Relaxed structures: In4P2AsSb

In In4P2AsSb, every In atom was replaced by Al or Ga. Each began in the structure of In4P2AsSb, and the atoms and the lattice relaxed within its symmetry.

In4P2AsSb (I-42m), relaxed in r2SCAN (our DFT code):
{"group": "I-42m", "cell": {"a": 6.116, "c": 12.238}, "sites": [["As", "2b", 0, 0, 0.5], ["In", "8i", 0.2392, 0.2392, 0.3669], ["P", "4d", 0, 0.5, 0.25], ["Sb", "2a", 0, 0, 0]]}

In4P2AsSb (I-42m), relaxed in r2SCAN+rVV10 (our DFT code):
{"group": "I-42m", "cell": {"a": 6.091, "c": 12.186}, "sites": [["As", "2b", 0, 0, 0.5], ["In", "8i", 0.2391, 0.2391, 0.3669], ["P", "4d", 0, 0.5, 0.25], ["Sb", "2a", 0, 0, 0]]}

In4P2AsSb (I-42m), relaxed in LDA (SIESTA):
{"group": "I-42m", "cell": {"a": 6.06, "c": 12.129}, "sites": [["As", "2b", 0, 0, 0.5], ["In", "8i", 0.2396, 0.2396, 0.367], ["P", "4d", 0, 0.5, 0.25], ["Sb", "2a", 0, 0, 0]]}

Al4P2AsSb (I-42m), relaxed in PBEsol (our DFT code):
{"group": "I-42m", "cell": {"a": 5.689, "c": 11.365}, "sites": [["Al", "8i", 0.2374, 0.2374, 0.3659], ["As", "2b", 0, 0, 0.5], ["P", "4d", 0, 0.5, 0.25], ["Sb", "2a", 0, 0, 0]]}

Al4P2AsSb (I-42m), relaxed in r2SCAN+rVV10 (our DFT code):
{"group": "I-42m", "cell": {"a": 5.686, "c": 11.365}, "sites": [["Al", "8i", 0.2374, 0.2374, 0.3661], ["As", "2b", 0, 0, 0.5], ["P", "4d", 0, 0.5, 0.25], ["Sb", "2a", 0, 0, 0]]}

Al4P2AsSb (I-42m), relaxed in LDA (SIESTA):
{"group": "I-42m", "cell": {"a": 5.669, "c": 11.331}, "sites": [["Al", "8i", 0.2376, 0.2376, 0.366], ["As", "2b", 0, 0, 0.5], ["P", "4d", 0, 0.5, 0.25], ["Sb", "2a", 0, 0, 0]]}

Ga4P2AsSb (I-42m), relaxed in PBEsol (our DFT code):
{"group": "I-42m", "cell": {"a": 5.657, "c": 11.324}, "sites": [["As", "2b", 0, 0, 0.5], ["Ga", "8i", 0.2383, 0.2383, 0.3662], ["P", "4d", 0, 0.5, 0.25], ["Sb", "2a", 0, 0, 0]]}

Ga4P2AsSb (I-42m), relaxed in r2SCAN+rVV10 (our DFT code):
{"group": "I-42m", "cell": {"a": 5.652, "c": 11.314}, "sites": [["As", "2b", 0, 0, 0.5], ["Ga", "8i", 0.2383, 0.2383, 0.3664], ["P", "4d", 0, 0.5, 0.25], ["Sb", "2a", 0, 0, 0]]}

Ga4P2AsSb (I-42m), relaxed in LDA (SIESTA):
{"group": "I-42m", "cell": {"a": 5.638, "c": 11.286}, "sites": [["As", "2b", 0, 0, 0.5], ["Ga", "8i", 0.2386, 0.2386, 0.3662], ["P", "4d", 0, 0.5, 0.25], ["Sb", "2a", 0, 0, 0]]}
